Relaxed structures: Cu2InAlTe4

The amount of Ag in Cu2InAlTe4 was varied, by putting it in place of one Cu atom in cells of 64, 40 and 16 atoms. In each cell the atoms and the lattice relaxed.

Cu2InAlTe4 (I-42m), relaxed in vdW-DF3-opt2 (Quantum ESPRESSO):
{"group": "I-42m", "cell": {"a": 6.145, "c": 12.26}, "sites": [["Al", "2b", 0, 0, 0.5], ["Cu", "4d", 0, 0.5, 0.25], ["In", "2a", 0, 0, 0], ["Te", "8i", 0.2369, 0.2369, 0.6368]]}

Cu2InAlTe4 (I-42m), relaxed in AM05 (VASP):
{"group": "I-42m", "cell": {"a": 6.11, "c": 12.193}, "sites": [["Al", "2b", 0, 0, 0.5], ["Cu", "4d", 0, 0.5, 0.25], ["In", "2a", 0, 0, 0], ["Te", "8i", 0.2375, 0.2375, 0.6374]]}

Ag substituting for Cu in Cu2InAlTe4 (I-42m), 6.25% Ag, relaxed in HSE06 (our DFT code):
{"group": "I-4", "cell": {"a": 12.305, "c": 24.719}, "sites": [["Ag", "2d", 0, 0.5, 0.75], ["Al", "8g", 0.0003, 0.2501, 0.1249], ["Al", "8g", 0.0005, 0.7521, 0.6239], ["Cu", "2a", 0, 0, 0], ["Cu", "2b", 0, 0, 0.5], ["Cu", "2c", 0, 0.5, 0.25], ["Cu", "4e", 0, 0, 0.2501], ["Cu", "4f", 0, 0.5, 0.0002], ["Cu", "8g", 0.247, 0.7472, 0.251], ["Cu", "8g", 0.2497, 0.7498, 0.9998], ["In", "8g", 0, 0.2484, 0.8762], ["In", "8g", 0, 0.2503, 0.375], ["Te", "8g", 0.1173, 0.6304, 0.1916], ["Te", "8g", 0.1175, 0.8679, 0.0576], ["Te", "8g", 0.1183, 0.3687, 0.5581], ["Te", "8g", 0.1184, 0.1312, 0.6915], ["Te", "8g", 0.1185, 0.131, 0.1915], ["Te", "8g", 0.1189, 0.3686, 0.0581], ["Te", "8g", 0.1195, 0.8701, 0.5574], ["Te", "8g", 0.1259, 0.6388, 0.6886]]}

Ag substituting for Cu in Cu2InAlTe4 (I-42m), 6.25% Ag, relaxed in PBEsol (our DFT code):
{"group": "I-4", "cell": {"a": 12.204, "c": 24.359}, "sites": [["Ag", "2d", 0, 0.5, 0.75], ["Al", "8g", 0.0003, 0.2501, 0.1248], ["Al", "8g", 0.0004, 0.7523, 0.6239], ["Cu", "2a", 0, 0, 0], ["Cu", "2b", 0, 0, 0.5], ["Cu", "2c", 0, 0.5, 0.25], ["Cu", "4e", 0, 0, 0.2501], ["Cu", "4f", 0, 0.5, 0.0002], ["Cu", "8g", 0.2467, 0.7467, 0.2511], ["Cu", "8g", 0.2497, 0.7498, 0.9998], ["In", "8g", 0, 0.7516, 0.8761], ["In", "8g", 0.0001, 0.2503, 0.375], ["Te", "8g", 0.1172, 0.6302, 0.1935], ["Te", "8g", 0.1177, 0.868, 0.0557], ["Te", "8g", 0.1183, 0.3689, 0.5562], ["Te", "8g", 0.1185, 0.131, 0.1935], ["Te", "8g", 0.1186, 0.131, 0.6935], ["Te", "8g", 0.119, 0.3687, 0.0562], ["Te", "8g", 0.1197, 0.8702, 0.5555], ["Te", "8g", 0.1264, 0.6394, 0.6905]]}

Ag substituting for Cu in Cu2InAlTe4 (I-42m), 6.25% Ag, relaxed in r2SCAN (our DFT code):
{"group": "I-4", "cell": {"a": 12.29, "c": 24.583}, "sites": [["Ag", "2d", 0, 0.5, 0.75], ["Al", "8g", 0.0003, 0.2501, 0.1248], ["Al", "8g", 0.0005, 0.7523, 0.6238], ["Cu", "2a", 0, 0, 0], ["Cu", "2b", 0, 0, 0.5], ["Cu", "2c", 0, 0.5, 0.25], ["Cu", "4e", 0, 0, 0.2501], ["Cu", "4f", 0, 0.5, 0.0002], ["Cu", "8g", 0.2466, 0.7467, 0.251], ["Cu", "8g", 0.2497, 0.7498, 0.9998], ["In", "8g", 0.0001, 0.7516, 0.8761], ["In", "8g", 0.0001, 0.2503, 0.375], ["Te", "8g", 0.1169, 0.6304, 0.1926], ["Te", "8g", 0.1174, 0.8678, 0.0565], ["Te", "8g", 0.1181, 0.3686, 0.5571], ["Te", "8g", 0.1183, 0.1312, 0.1926], ["Te", "8g", 0.1184, 0.1313, 0.6926], ["Te", "8g", 0.1188, 0.3685, 0.057], ["Te", "8g", 0.1194, 0.8701, 0.5563], ["Te", "8g", 0.1265, 0.6398, 0.6894]]}

Ag substituting for Cu in Cu2InAlTe4 (I-42m), 10% Ag, relaxed in HSE06 (our DFT code):
{"group": "I-4", "cell": {"a": 13.771, "c": 12.383}, "sites": [["Ag", "2c", 0, 0.5, 0.25], ["Al", "2b", 0, 0, 0.5], ["Al", "8g", 0.1003, 0.2985, 0.9972], ["Cu", "2d", 0, 0.5, 0.75], ["Cu", "8g", 0.0992, 0.803, 0.2517], ["Cu", "8g", 0.1017, 0.7996, 0.7498], ["In", "2a", 0, 0, 0], ["In", "8g", 0.1007, 0.2987, 0.5033], ["Te", "8g", 0.0452, 0.6609, 0.1264], ["Te", "8g", 0.0485, 0.1427, 0.3678], ["Te", "8g", 0.0509, 0.1567, 0.8645], ["Te", "8g", 0.0579, 0.6473, 0.6344], ["Te", "8g", 0.241, 0.2545, 0.1344]]}

Ag substituting for Cu in Cu2InAlTe4 (I-42m), 10% Ag, relaxed in PBEsol (our DFT code):
{"group": "I-4", "cell": {"a": 13.664, "c": 12.194}, "sites": [["Ag", "2c", 0, 0.5, 0.25], ["Al", "2b", 0, 0, 0.5], ["Al", "8g", 0.1004, 0.2983, 0.9973], ["Cu", "2d", 0, 0.5, 0.75], ["Cu", "8g", 0.0992, 0.804, 0.2517], ["Cu", "8g", 0.1021, 0.7991, 0.7496], ["In", "2a", 0, 0, 0], ["In", "8g", 0.1007, 0.2988, 0.5031], ["Te", "8g", 0.0454, 0.6617, 0.1303], ["Te", "8g", 0.0488, 0.1427, 0.3638], ["Te", "8g", 0.0501, 0.1568, 0.8606], ["Te", "8g", 0.0578, 0.6471, 0.6381], ["Te", "8g", 0.2414, 0.2547, 0.1385]]}

Ag substituting for Cu in Cu2InAlTe4 (I-42m), 10% Ag, relaxed in r2SCAN (our DFT code):
{"group": "I-4", "cell": {"a": 13.758, "c": 12.312}, "sites": [["Ag", "2c", 0, 0.5, 0.25], ["Al", "2b", 0, 0, 0.5], ["Al", "8g", 0.1002, 0.2982, 0.9971], ["Cu", "2d", 0, 0.5, 0.75], ["Cu", "8g", 0.0992, 0.8037, 0.2518], ["Cu", "8g", 0.102, 0.7994, 0.7496], ["In", "2a", 0, 0, 0], ["In", "8g", 0.1006, 0.2987, 0.5034], ["Te", "8g", 0.0453, 0.6619, 0.128], ["Te", "8g", 0.0485, 0.1426, 0.3657], ["Te", "8g", 0.0504, 0.1569, 0.8622], ["Te", "8g", 0.0582, 0.6472, 0.6365], ["Te", "8g", 0.241, 0.2547, 0.1366]]}

Ag substituting for Cu in Cu2InAlTe4 (I-42m), 25% Ag, relaxed in HSE06 (our DFT code):
16
Lattice="-3.0928 3.0926 6.2349 3.0928 -3.0926 6.2349 6.1902 6.19 0" pbc="T T T"
In 6.173 6.174 0
Te 1.554 1.706 1.579
Te 4.569 4.565 1.682
Cu 3.096 6.189 3.126
Cu 0.001 3.094 3.165
Te 4.804 1.55 4.624
Te 7.574 4.642 4.624
Te 1.475 4.724 4.583
Te 4.718 7.653 4.583
Al 6.21 0.028 6.236
In 3.112 3.111 6.235
Al 6.168 6.164 6.236
Te 1.541 1.389 7.814
Te 4.716 4.72 7.916
Ag 0.001 3.094 9.346
Cu 3.096 6.189 9.305

Ag substituting for Cu in Cu2InAlTe4 (I-42m), 25% Ag, relaxed in PBEsol (our DFT code):
16
Lattice="-3.0705 3.0707 6.1276 3.0705 -3.0707 6.1276 6.1474 6.1478 0" pbc="T T T"
Al 3.101 3.101 0.002
Te 1.539 1.701 1.596
Te 4.54 4.538 1.704
Cu 0.002 3.072 3.111
Cu 3.075 6.146 3.073
Te 4.772 1.543 4.501
Te 7.52 4.608 4.501
Te 1.466 4.69 4.45
Te 4.685 7.602 4.45
In 3.088 3.09 6.128
Al 6.121 6.121 6.129
In 3.062 9.202 6.128
Te 1.534 1.373 7.724
Te 4.681 4.684 7.831
Cu 3.075 6.146 9.148
Ag 0.002 3.072 9.182

Ag substituting for Cu in Cu2InAlTe4 (I-42m), 25% Ag, relaxed in r2SCAN (our DFT code):
16
Lattice="-3.0914 3.0918 6.1956 3.0914 -3.0918 6.1956 6.1881 6.1888 0" pbc="T T T"
Te 1.552 1.716 1.588
Te 4.569 4.564 1.7
Cu 0.001 3.093 3.142
Cu 3.095 6.187 3.106
Te 1.472 4.724 4.523
Te 4.719 7.651 4.523
Te 4.81 1.555 4.576
Te 7.564 4.636 4.576
Al 6.211 0.032 6.197
In 3.109 3.112 6.196
Al 6.162 6.16 6.197
In 3.082 9.263 6.196
Te 1.543 1.379 7.783
Te 4.713 4.72 7.896
Cu 3.095 6.187 9.249
Ag 0.001 3.093 9.288

Ag substituting for Cu in Cu2InAlTe4 (I-42m), 25% Ag, relaxed in vdW-DF3-opt2 (Quantum ESPRESSO):
16
Lattice="-3.098 3.0984 6.1911 3.098 -3.0984 6.1911 6.203 6.204 0" pbc="T T T"
In 6.19 6.19 0
Te 1.556 1.724 1.602
Te 4.578 4.578 1.709
Cu 3.103 6.202 3.105
Cu 0.002 3.1 3.152
Te 1.476 4.739 4.51
Te 4.731 7.666 4.51
Te 4.82 1.556 4.557
Te 7.583 4.652 4.557
Al 6.226 0.034 6.193
In 3.115 3.115 6.191
Al 6.177 6.173 6.193
Te 1.545 1.378 7.793
Te 4.727 4.728 7.9
Cu 3.103 6.202 9.235
Ag 0.002 3.1 9.276

Ag substituting for Cu in Cu2InAlTe4 (I-42m), 25% Ag, relaxed in AM05 (VASP):
16
Lattice="-3.0806 3.0808 6.1538 3.0806 -3.0808 6.1538 6.1672 6.1676 0" pbc="T T T"
Al 3.11 3.111 0.002
In 6.152 6.152 0
Te 1.546 1.703 1.6
Te 4.556 4.552 1.707
Cu 0.001 3.082 3.119
Cu 3.085 6.166 3.087
Te 4.785 1.546 4.524
Te 7.546 4.624 4.524
Te 1.47 4.704 4.474
Te 4.7 7.628 4.474
In 3.099 3.1 6.154
Al 6.141 6.14 6.156
Te 1.538 1.381 7.754
Te 4.695 4.699 7.861
Ag 0.001 3.082 9.222
Cu 3.085 6.166 9.19
